Relaxed structures: AgGaSe2

Films of AgGaSe2 with (110) faces were cut to different thicknesses. Each has the bulk's composition, and bare surfaces. The in-plane lattice was held at the bulk's, and all atoms relaxed.

The (110) surface of AgGaSe2 (I-42d), 4.3 Å film, relaxed in PBE (GPAW):
8
Lattice="7.0835 0.0003 0 -1.9192 6.8185 0 0 0 15.3739" pbc="T T F"
Se 3.963 2.39 6.025
Se -0.638 5.992 6.777
Ga 3.323 0.432 7.217
Ag 5.931 3.119 7.474
Ag 2.389 3.119 7.9
Ga 6.865 0.432 8.157
Se 2.904 5.992 8.597
Se 0.422 2.39 9.349
